Relaxed structures: In3GaP2As2

In In3GaP2As2, a fraction x of the P atoms was replaced by Sb. Every composition used one cell of 8 atoms with 2 of these sites, and the atoms and the lattice relaxed.

In3GaP2As2 (Cm), relaxed in r2SCAN (our DFT code):
{"group": "Cm", "cell": {"a": 13.833, "b": 4.168, "c": 7.218, "beta": 99.88}, "sites": [["As", "2a", 0.0726, 0, 0.6892], ["As", "2a", 0.3076, 0.5, 0.923], ["Ga", "2a", 0.2527, 0, 0.7427], ["In", "2a", 0.001, 0, 0.0016], ["In", "2a", 0.2475, 0.5, 0.2558], ["In", "2a", 0.4982, 0, 0.4993], ["P", "2a", 0.0603, 0.5, 0.1888], ["P", "2a", 0.3102, 0, 0.4496]]}

In3GaP2As2 (Cm), relaxed in SCAN+rVV10 (VASP):
{"group": "Cm", "cell": {"a": 13.774, "b": 4.146, "c": 7.182, "beta": 99.87}, "sites": [["As", "2a", 0.0724, 0, 0.6874], ["As", "2a", 0.3081, 0.5, 0.9247], ["Ga", "2a", 0.2526, 0, 0.7437], ["In", "2a", 0.0018, 0, 0.0001], ["In", "2a", 0.2472, 0.5, 0.2571], ["In", "2a", 0.4973, 0, 0.4984], ["P", "2a", 0.0605, 0.5, 0.1885], ["P", "2a", 0.3101, 0, 0.45]]}

In3GaP2As2 (Cm), relaxed in r2SCAN0 (our DFT code):
{"group": "Cm", "cell": {"a": 13.755, "b": 4.141, "c": 7.179, "beta": 99.86}, "sites": [["As", "2a", 0.0723, 0, 0.6891], ["As", "2a", 0.3077, 0.5, 0.9235], ["Ga", "2a", 0.2526, 0, 0.7431], ["In", "2a", 0.001, 0, 0.0015], ["In", "2a", 0.2476, 0.5, 0.2557], ["In", "2a", 0.4982, 0, 0.4992], ["P", "2a", 0.0604, 0.5, 0.1887], ["P", "2a", 0.3103, 0, 0.4492]]}

In3GaP2As2 (Cm), relaxed in LDA (CP2K):
{"group": "Cm", "cell": {"a": 13.688, "b": 4.127, "c": 7.144, "beta": 99.91}, "sites": [["As", "2a", 0.0724, 0, 0.6893], ["As", "2a", 0.3076, 0.5, 0.9232], ["Ga", "2a", 0.2529, 0, 0.7427], ["In", "2a", 0.0011, 0, 0.002], ["In", "2a", 0.2476, 0.5, 0.2557], ["In", "2a", 0.4979, 0, 0.4991], ["P", "2a", 0.0604, 0.5, 0.1891], ["P", "2a", 0.3101, 0, 0.449]]}

In3GaSbPAs2 (Cm), relaxed in PBEsol (our DFT code):
{"group": "Cm", "cell": {"a": 14.141, "b": 4.266, "c": 7.405, "beta": 99.8}, "sites": [["As", "2a", 0.1957, 0, 0.0819], ["As", "2a", 0.4276, 0.5, 0.3148], ["Ga", "2a", 0.2501, 0.5, 0.2565], ["In", "2a", 0.0048, 0.5, 0.4827], ["In", "2a", 0.0071, 0, 0.0245], ["In", "2a", 0.2386, 0, 0.7376], ["P", "2a", 0.1877, 0.5, 0.5414], ["Sb", "2a", 0.4385, 0, 0.8106]]}

In3GaSbPAs2 (Cm), relaxed in SCAN+rVV10 (VASP):
{"group": "Cm", "cell": {"a": 14.135, "b": 4.26, "c": 7.389, "beta": 99.89}, "sites": [["As", "2a", 0.1952, 0, 0.0807], ["As", "2a", 0.4284, 0.5, 0.3159], ["Ga", "2a", 0.251, 0.5, 0.2546], ["In", "2a", 0.0048, 0.5, 0.4854], ["In", "2a", 0.0066, 0, 0.0243], ["In", "2a", 0.2384, 0, 0.7371], ["P", "2a", 0.1876, 0.5, 0.54], ["Sb", "2a", 0.4381, 0, 0.8119]]}

In3GaSbPAs2 (Cm), relaxed in r2SCAN0 (our DFT code):
{"group": "Cm", "cell": {"a": 14.085, "b": 4.259, "c": 7.37, "beta": 99.8}, "sites": [["As", "2a", 0.1954, 0, 0.0823], ["As", "2a", 0.4281, 0.5, 0.3143], ["Ga", "2a", 0.2509, 0.5, 0.2569], ["In", "2a", 0.0037, 0.5, 0.4825], ["In", "2a", 0.0065, 0, 0.0221], ["In", "2a", 0.2394, 0, 0.7383], ["P", "2a", 0.1873, 0.5, 0.5422], ["Sb", "2a", 0.4387, 0, 0.8114]]}

In3GaSbPAs2 (Cm), relaxed in LDA (CP2K):
{"group": "Cm", "cell": {"a": 14.044, "b": 4.237, "c": 7.353, "beta": 99.83}, "sites": [["As", "2a", 0.1956, 0, 0.0819], ["As", "2a", 0.4277, 0.5, 0.3146], ["Ga", "2a", 0.2501, 0.5, 0.2565], ["In", "2a", 0.0049, 0.5, 0.4831], ["In", "2a", 0.0068, 0, 0.0237], ["In", "2a", 0.2387, 0, 0.7382], ["P", "2a", 0.1879, 0.5, 0.5417], ["Sb", "2a", 0.4385, 0, 0.8104]]}

In3GaSb2As2 (Cm), relaxed in r2SCAN (our DFT code):
{"group": "Cm", "cell": {"a": 14.559, "b": 4.397, "c": 7.652, "beta": 100.11}, "sites": [["As", "2a", 0.1962, 0, 0.0849], ["As", "2a", 0.4271, 0.5, 0.3019], ["Ga", "2a", 0.2549, 0.5, 0.2397], ["In", "2a", 0.0105, 0, 0.0204], ["In", "2a", 0.2447, 0, 0.7647], ["In", "2a", 0.4896, 0, 0.4788], ["Sb", "2a", 0.1863, 0.5, 0.543], ["Sb", "2a", 0.4408, 0, 0.8166]]}

In3GaSb2As2 (Cm), relaxed in PBEsol (our DFT code):
{"group": "Cm", "cell": {"a": 14.494, "b": 4.38, "c": 7.614, "beta": 100.15}, "sites": [["As", "2a", 0.1962, 0, 0.0853], ["As", "2a", 0.4274, 0.5, 0.302], ["Ga", "2a", 0.2548, 0.5, 0.2393], ["In", "2a", 0.0106, 0, 0.0203], ["In", "2a", 0.2444, 0, 0.7647], ["In", "2a", 0.4897, 0, 0.479], ["Sb", "2a", 0.1864, 0.5, 0.543], ["Sb", "2a", 0.4406, 0, 0.8166]]}

In3GaSb2As2 (Cm), relaxed in SCAN+rVV10 (VASP):
{"group": "Cm", "cell": {"a": 14.47, "b": 4.37, "c": 7.6, "beta": 100.06}, "sites": [["As", "2a", 0.1964, 0, 0.0844], ["As", "2a", 0.4276, 0.5, 0.302], ["Ga", "2a", 0.255, 0.5, 0.2386], ["In", "2a", 0.0112, 0, 0.0199], ["In", "2a", 0.2446, 0, 0.7642], ["In", "2a", 0.489, 0, 0.4805], ["Sb", "2a", 0.1858, 0.5, 0.5427], ["Sb", "2a", 0.4404, 0, 0.8176]]}
